Relaxed structures: Pt5Ag4

In Pt5Ag4, a fraction x of the Pt atoms was replaced by Cu. Every composition used one cell of 9 atoms with 5 of these sites, and the atoms and the lattice relaxed.

Cu2Pt3Ag4 (Imm2), relaxed in PBEsol (Quantum ESPRESSO):
{"group": "Imm2", "cell": {"a": 3.866, "b": 8.328, "c": 8.34}, "sites": [["Ag", "2a", 0, 0, 0.3257], ["Ag", "2a", 0, 0, 0.6679], ["Ag", "4d", 0, 0.3296, 0.0014], ["Cu", "4d", 0, 0.3369, 0.6641], ["Pt", "2a", 0, 0, 0.0038], ["Pt", "4d", 0, 0.3333, 0.3358]]}

Cu3Pt2Ag4 (Fmm2), relaxed in PBEsol (Quantum ESPRESSO):
{"group": "Fmm2", "cell": {"a": 3.852, "b": 11.884, "c": 11.451}, "sites": [["Ag", "8c", 0, 0.1669, 0.8397], ["Ag", "8c", 0, 0.1675, 0.1605], ["Cu", "4a", 0, 0, 0.3348], ["Cu", "8c", 0, 0.1574, 0.4998], ["Pt", "4a", 0, 0, 0.6687], ["Pt", "4a", 0, 0, 0.9965]]}

Cu4PtAg4 (I4/mmm), relaxed in PBEsol (Quantum ESPRESSO):
{"group": "I4/mmm", "cell": {"a": 8.31, "c": 3.694}, "sites": [["Ag", "8i", 0, 0.3253, 0], ["Cu", "8h", 0.1636, 0.1636, 0.5], ["Pt", "2a", 0, 0, 0]]}

Cu5Ag4 (I4/mmm), relaxed in PBEsol (Quantum ESPRESSO):
{"group": "I4/mmm", "cell": {"a": 8.035, "c": 3.828}, "sites": [["Ag", "8i", 0, 0.3209, 0], ["Cu", "2a", 0, 0, 0], ["Cu", "8h", 0.1596, 0.1596, 0.5]]}
